Monoclinic K2MgHfO4 from first principles

K2MgHfO4 was built from K2CdHfO4 (C2/m; itself made from RbScO2 by substitution) by replacing Cd by Mg.

Method
The geometry is from PBEsol (VASP, 520 eV cutoff) under symmetry constraints. Single-point runs followed with the hybrid HSE06@PBE (GPAW) and r2SCAN (VASP). Values from the machine-learned potential SevenNet-l3i5 follow a separate relaxation.

Computing times, on virtual CPUs of a shared server
Method | k-points | One run
PBEsol (VASP) | 8×4×8 | not given
r2SCAN (VASP) | 8×4×8 | not given
HSE06@PBE (GPAW) | 4×3×4 | 13 min on 2 CPUs
SevenNet-l3i5 | n/a | under 1 s on 1 CPU
One run is the wall time to compute the 8-atom cell from scratch, at fixed geometry with those k-points, plus any analysis of its bands, orbitals and charges, which differs between methods.

Structure
{"space_group": "C2/m (No. 12)", "abc_angstrom": [12.234, 3.194, 5.533], "angles": [90, 98.43, 90], "sites": [["O", "4i", 0.0872, 0, 0.8505], ["O", "4i", 0.5919, 0, 0.3795], ["K", "4i", 0.2476, 0, 0.239], ["Mg", "2b", 0, 0.5, 0], ["Hf", "2c", 0, 0, 0.5]]}

K has 6 O at 2.66 to 2.69 Å; Hf has 6 O at 2.07 to 2.12 Å; Mg has 6 O at 2.15 to 2.23 Å.

Properties
Band gap (eV): PBEsol gives 3.72, HSE06@PBE gives 5.61, r2SCAN gives 4.33
Formation energy (eV/atom): PBEsol gives −2.626, SevenNet-l3i5 gives −2.528
Volume per atom (Å³): PBEsol gives 13.37, SevenNet-l3i5 gives 13.91
Bulk modulus (GPa): SevenNet-l3i5 gives 92
Harmonic-mean electron mass (m_e): PBEsol gives 0.754, r2SCAN gives 0.770
Highest TO phonon at Γ (cm⁻¹): PBEsol gives 611, SevenNet-l3i5 gives 596

In PBEsol the gap is indirect; the valence edge is mainly O p; the conduction edge is mainly Hf d.

Stability
At 0 K, PBEsol finds no imaginary vibration at the zone centre.